Relaxed structures: BaZn2B2O6

In BaZn2B2O6, one Zn atom in 6 was replaced by Al, Ga or Ag. All runs used one cell of 33 atoms, in which the atoms and the lattice relaxed.

BaZn2B2O6 (P-1), relaxed in r2SCAN:
{"group": "P-1", "cell": {"a": 4.967, "b": 5.142, "c": 6.896, "alpha": 86.95, "beta": 72.5, "gamma": 62.13}, "sites": [["B", "2i", 0.2572, 0.3161, 0.2792], ["Ba", "1a", 0, 0, 0], ["O", "2i", 0.0179, 0.5505, 0.2287], ["O", "2i", 0.3096, 0.0328, 0.2494], ["O", "2i", 0.4819, 0.351, 0.3437], ["Zn", "2i", 0.4395, 0.3069, 0.6413]]}

BaZn2B2O6 (P-1), relaxed in PBEsol:
{"group": "P-1", "cell": {"a": 4.975, "b": 5.142, "c": 6.814, "alpha": 86.66, "beta": 72.49, "gamma": 61.91}, "sites": [["B", "2i", 0.2562, 0.3197, 0.2792], ["Ba", "1a", 0, 0, 0], ["O", "2i", 0.0148, 0.5592, 0.2309], ["O", "2i", 0.3039, 0.0373, 0.2496], ["O", "2i", 0.4878, 0.3493, 0.3402], ["Zn", "2i", 0.441, 0.3051, 0.6426]]}

BaZn2B2O6 (P-1), relaxed in HSE06:
{"group": "P-1", "cell": {"a": 4.982, "b": 5.156, "c": 6.917, "alpha": 86.23, "beta": 73.29, "gamma": 61.97}, "sites": [["B", "2i", 0.2622, 0.3143, 0.2772], ["Ba", "1a", 0, 0, 0], ["O", "2i", 0.0194, 0.5502, 0.2293], ["O", "2i", 0.3171, 0.0328, 0.2446], ["O", "2i", 0.4856, 0.3478, 0.3432], ["Zn", "2i", 0.433, 0.3117, 0.6433]]}

Al substituting for Zn in BaZn2B2O6 (P-1), 1 in 6, spin-polarized, relaxed in r2SCAN:
33
Lattice="-0.6158 3.7875 6.5778 -0.4798 -5.129 6.7238 7.377 4.4316 -0.1403" pbc="T T T"
B 2.651 1.368 1.95
Zn 5.29 3.157 2.293
O 3.995 1.48 2.464
Zn 6.342 5.103 3.902
Al 4.22 1.015 4.182
O 0.437 2.173 4.32
B 1.769 2.38 4.644
O 2.607 1.292 4.83
O 2.226 3.65 4.871
O 5.375 2.016 4.997
O 4.967 6.066 4.973
B 6.7 2.422 5.076
O 6.921 3.771 5.219
O 0.325 -2.926 5.333
Ba 1.842 -0.699 6.612
Ba 4.374 3.958 6.635
O 4.245 -0.696 7.623
O 3.632 1.605 7.926
O 6.17 6.062 7.94
B 4.509 0.581 8.095
O 1.595 3.908 8.198
O 1.474 -2.63 8.437
O 6.294 3.765 8.478
B -0.509 0.565 8.563
O 5.772 0.727 8.678
O 0.842 0.676 8.913
Zn 2.084 2.221 8.933
Zn -0.315 -2.295 9.162
Zn 1.186 0.173 10.83
O 2.377 1.752 10.871
O 4.212 3.202 11.047
B 3.718 1.926 11.19
Ba 6.222 2.984 12.996

Al substituting for Zn in BaZn2B2O6 (P-1), 1 in 6, spin-polarized, relaxed in PBEsol:
33
Lattice="-0.6109 3.7752 6.5116 -0.472 -5.1253 6.6641 7.3674 4.4212 -0.1367" pbc="T T T"
O 2.169 0.112 1.594
B 2.631 1.357 1.921
Zn 5.281 3.143 2.283
O 3.987 1.456 2.415
Zn 6.353 5.096 3.874
Al 4.211 1 4.142
O 0.427 2.195 4.297
B 1.774 2.373 4.603
O 2.589 1.263 4.791
O 2.269 3.636 4.817
O 5.362 2.024 4.946
O 4.954 6.03 4.939
B 6.699 2.407 5.025
O 0.322 -2.947 5.289
O -0.429 -0.663 5.308
Ba 1.848 -0.73 6.545
Ba 4.39 3.946 6.57
O 4.22 -0.696 7.575
O 3.665 1.632 7.851
O 6.181 6.063 7.862
B 4.516 0.583 8.028
O 1.472 -2.623 8.354
O 6.27 3.762 8.413
B -0.497 0.563 8.478
O 5.797 0.705 8.595
O 0.867 0.649 8.806
Zn 2.087 2.21 8.827
Zn -0.31 -2.28 9.075
Zn 1.201 0.151 10.729
O 2.373 1.746 10.771
O 4.232 3.179 10.961
B 3.721 1.905 11.092
Ba 6.206 2.964 12.885

Ga substituting for Zn in BaZn2B2O6 (P-1), 1 in 6, relaxed in r2SCAN:
33
Lattice="-0.5261 3.9134 6.6812 -0.4295 -5.1326 6.7331 7.3606 4.5269 -0.0161" pbc="T T T"
B 2.574 1.283 1.864
O 3.906 1.406 2.383
Zn 5.183 3.022 2.401
Ga 4.185 1.016 4.218
Zn 6.563 5.487 4.261
O 5.396 2.436 4.402
O 0.51 2.481 4.438
B 1.85 2.595 4.793
B 6.722 2.589 4.905
O 2.588 1.442 5.049
O 2.399 3.829 4.96
O 0.15 -3.001 5.201
O -0.283 -0.644 5.189
O 4.979 6.18 5.214
Ba 4.452 3.989 6.734
Ba 6.801 8.392 6.661
Ba 1.887 -0.661 6.753
O 4.168 -0.581 8.16
O 3.866 1.793 8.206
O 1.428 -2.736 8.331
O 1.626 3.935 8.259
O 6.308 6.309 8.267
O 6.489 3.945 8.445
B 4.6 0.687 8.493
B -0.346 0.67 8.628
O 0.991 0.754 9.044
O 5.889 0.77 9.046
Zn 2.206 2.315 9.095
Zn -0.249 -2.205 9.21
Zn 1.294 0.35 11.002
O 2.484 1.972 11.094
B 3.81 2.089 11.494
O 4.364 3.369 11.517

Ga substituting for Zn in BaZn2B2O6 (P-1), 1 in 6, relaxed in PBEsol:
33
Lattice="-0.5204 3.9057 6.5808 -0.4352 -5.1285 6.6345 7.3835 4.5306 -0.0151" pbc="T T T"
B 2.579 1.298 1.815
O 3.931 1.408 2.297
Zn 5.182 3.02 2.351
Ga 4.194 0.988 4.15
Zn 6.613 5.481 4.202
O 5.392 2.441 4.351
O 0.506 2.488 4.39
B 1.86 2.584 4.724
B 6.742 2.569 4.809
O 2.435 3.813 4.867
O 2.583 1.419 4.984
O 0.126 -3.048 5.099
O -0.242 -0.673 5.072
O 4.996 6.123 5.12
Ba 4.471 3.967 6.615
Ba 6.837 8.399 6.573
Ba 1.894 -0.655 6.653
O 4.115 -0.545 8.117
O 3.906 1.845 8.108
O 1.61 3.942 8.137
O 1.429 -2.707 8.196
O 6.35 6.356 8.166
O 6.5 3.976 8.312
B 4.611 0.713 8.395
B -0.337 0.693 8.497
O 1.017 0.76 8.882
O 5.932 0.772 8.887
Zn 2.219 2.33 8.964
Zn -0.256 -2.184 9.062
Zn 1.305 0.336 10.842
O 2.482 1.961 10.965
B 3.822 2.059 11.347
O 4.384 3.338 11.401

Ga substituting for Zn in BaZn2B2O6 (P-1), 1 in 6, relaxed in HSE06:
33
Lattice="-0.5906 4.0068 6.826 -0.5001 -5.0376 6.7501 7.392 4.5311 -0.0242" pbc="T T T"
B 2.587 1.302 1.895
O 3.906 1.418 2.431
Zn 5.22 3.036 2.387
Ga 4.155 1.122 4.283
Zn 6.508 5.574 4.348
O 5.372 2.533 4.426
O 0.462 2.553 4.505
B 1.793 2.675 4.873
B 6.684 2.677 4.96
O 2.546 1.525 5.09
O 2.322 3.904 5.098
O 0.094 -2.918 5.209
O -0.363 -0.57 5.295
O 4.935 6.258 5.323
Ba 1.823 -0.551 6.823
Ba 4.413 4.066 6.847
Ba 6.761 8.494 6.784
O 4.15 -0.463 8.138
O 3.788 1.897 8.321
O 1.375 -2.616 8.394
O 1.569 4.062 8.404
O 6.271 6.417 8.378
B 4.553 0.795 8.533
O 6.476 4.059 8.51
B -0.408 0.777 8.735
O 5.827 0.872 9.114
O 0.917 0.869 9.171
Zn 2.145 2.425 9.221
Zn -0.322 -2.126 9.256
Zn 1.166 0.534 11.157
O 2.37 2.147 11.244
B 3.693 2.264 11.639
O 4.244 3.539 11.67

Ag substituting for Zn in BaZn2B2O6 (P-1), 1 in 6, spin-polarized, relaxed in r2SCAN:
33
Lattice="-0.5178 3.7962 6.4771 -0.371 -5.2415 6.6938 7.4078 4.4827 -0.0568" pbc="T T T"
Ba 0.142 0.097 0.037
B 2.551 1.304 1.775
O 2.044 0.038 1.924
O 3.921 1.478 1.978
Zn 5.252 2.924 2.262
Ag 4.348 0.478 3.801
Zn 6.74 5.368 4.084
O 0.558 2.425 4.205
O 5.573 2.396 4.157
B 6.876 2.502 4.646
B 1.846 2.563 4.761
O -0.057 -0.714 4.94
O 5.01 5.81 4.91
O 2.243 3.871 4.992
O 0.17 -3.08 5.072
O 2.587 1.532 5.204
O 4.924 -0.866 5.264
Ba 4.48 3.596 6.388
Ba 2.132 -0.672 6.575
O 6.414 6.167 7.927
O 1.396 -2.915 8.03
O 3.944 1.671 8.182
O 6.488 3.801 8.275
O 4.061 -0.697 8.439
B -0.346 0.56 8.396
B 4.632 0.538 8.519
O 1.002 0.627 8.808
O 5.991 0.614 8.855
Zn 2.236 2.17 8.941
Zn -0.191 -2.295 9.005
Zn 1.323 0.155 10.732
O 2.61 1.668 10.884
B 3.922 1.688 11.379

Ag substituting for Zn in BaZn2B2O6 (P-1), 1 in 6, spin-polarized, relaxed in PBEsol:
33
Lattice="-0.5377 3.7942 6.4117 -0.3853 -5.2193 6.6149 7.4168 4.4659 -0.0698" pbc="T T T"
Ba 0.152 0.1 0.033
B 2.548 1.308 1.753
O 2.016 0.048 1.908
O 3.93 1.458 1.935
Zn 5.249 2.918 2.209
Ag 4.355 0.468 3.747
Zn 6.737 5.344 4.032
O 5.546 2.399 4.114
O 0.539 2.42 4.17
B 6.866 2.485 4.575
B 1.833 2.557 4.722
O 4.997 5.767 4.838
O -0.051 -0.721 4.882
O 0.138 -3.099 4.993
O 2.228 3.868 4.959
O 4.941 -0.875 5.193
O 2.587 1.528 5.162
Ba 4.458 3.578 6.306
Ba 2.13 -0.652 6.494
O 6.402 6.184 7.836
O 1.389 -2.873 7.932
O 3.935 1.697 8.1
O 6.472 3.805 8.153
O 4.032 -0.681 8.336
B -0.364 0.582 8.297
B 4.62 0.551 8.415
O 0.996 0.641 8.69
O 5.992 0.611 8.719
Zn -0.213 -2.271 8.89
Zn 2.224 2.194 8.85
Zn 1.288 0.166 10.615
O 2.57 1.671 10.791
B 3.9 1.68 11.25

Ag substituting for Zn in BaZn2B2O6 (P-1), 1 in 6, spin-polarized, relaxed in HSE06:
33
Lattice="-0.5586 3.8814 6.5745 -0.4307 -5.1766 6.6851 7.4598 4.5085 -0.0562" pbc="T T T"
Ba 0.137 0.106 0.049
O 2.103 0.038 1.84
B 2.572 1.32 1.771
O 3.931 1.519 2.023
Zn 5.286 2.958 2.285
Ag 4.309 0.582 3.866
O 5.568 2.472 4.21
Zn 6.732 5.472 4.164
O 0.514 2.502 4.278
B 6.874 2.587 4.683
B 1.809 2.625 4.812
O -0.117 -0.659 4.993
O 4.999 5.911 4.984
O 0.132 -3.022 5.074
O 2.224 3.92 5.054
O 2.55 1.576 5.213
O 4.897 -0.79 5.264
Ba 4.462 3.7 6.443
Ba 2.077 -0.608 6.606
O 6.416 6.297 8.049
O 1.341 -2.836 8.053
O 3.931 1.781 8.233
O 6.507 3.921 8.292
O 4.066 -0.588 8.407
B 4.624 0.644 8.534
B -0.39 0.652 8.462
O 0.96 0.708 8.87
O 5.976 0.719 8.887
Zn -0.249 -2.218 9.032
Zn 2.207 2.236 8.982
Zn 1.246 0.314 10.834
O 2.542 1.841 10.971
B 3.851 1.853 11.463
